Relaxed structures: CuInSe2

In CuInSe2, a fraction x of the In atoms was replaced by Ga. Every composition used one cell of 8 atoms with 2 of these sites, and the atoms and the lattice relaxed.

Cu2InGaSe4 (I-42m), relaxed in PBEsol:
{"group": "I-42m", "cell": {"a": 5.684, "c": 11.254}, "sites": [["Cu", "4d", 0, 0.5, 0.25], ["Ga", "2a", 0, 0, 0], ["In", "2b", 0, 0, 0.5], ["Se", "8i", 0.2361, 0.2361, 0.1363]]}

CuGaSe2 (P-4m2), relaxed in PBEsol:
{"group": "P-4m2", "cell": {"a": 3.922, "c": 5.586}, "sites": [["Cu", "1a", 0, 0, 0], ["Ga", "1c", 0.5, 0.5, 0.5], ["Se", "2g", 0, 0.5, 0.7615]]}
